Crystal record: NbCr4C5 (R-3m)

The starting structure is that of WTi4C5 (R-3m), with Ti replaced by Cr and W replaced by Nb.

We optimised the atoms and lattice with plane-wave PBEsol in Quantum ESPRESSO, keeping the symmetry. We then ran MS2 (VASP) on the result. For comparison we relaxed it with the machine-learned potential PET-OMat-S.

Computing times, on virtual CPUs of a shared server
Method | k-points | One run
PBEsol (Quantum ESPRESSO) | 12×12×12 | 8.8 min on 16 CPUs
MS2 (VASP) | 12×12×12 | not given
PET-OMat-S | n/a | under 1 s on 1 CPU
One run is the wall time to compute the 10-atom cell from scratch, at fixed geometry with those k-points, plus any analysis of its bands, orbitals and charges, which differs between methods.

The density of states is a broadened average over interpolated bands, and can be 20% or more from the value at the Fermi level itself. The formation energy's elemental references include diamond-cubic C. The spins were started parallel, and another order may lie lower.

Property | Method and value
Formation energy (eV/atom) | PBEsol gives −0.021, PET-OMat-S gives 0.044
Spin moment per atom (μB) | PBEsol gives 0.47, MS2 gives 0.69
Volume per atom (Å³) | PBEsol gives 8.88, PET-OMat-S gives 9.10
Bulk modulus (GPa) | PET-OMat-S gives 238
Density of states at E_F (states/eV per atom) | PBEsol gives 0.72, MS2 gives 0.39

It has no band gap in PBEsol, and the states at the Fermi level are mainly Cr d.

At 0 K, PET-OMat-S finds no imaginary vibration in a supercell of 40 atoms.

The crystal is trigonal (R-3m). Its primitive cell in fractional coordinates:
a, b, c = 2.956, 2.956, 11.859 Å; α, β, γ = 97.16°, 90°, 60°
C 0.3977 0.2047 0.807
C 0.6023 0.7953 0.193
C 0 0 0
C 0.7949 0.4102 0.6153
C 0.2051 0.5898 0.3847
Cr 0.9024 0.1951 0.2927
Cr 0.3005 0.399 0.0985
Cr 0.6995 0.601 0.9015
Cr 0.0976 0.8049 0.7073
Nb 0.5 0 0.5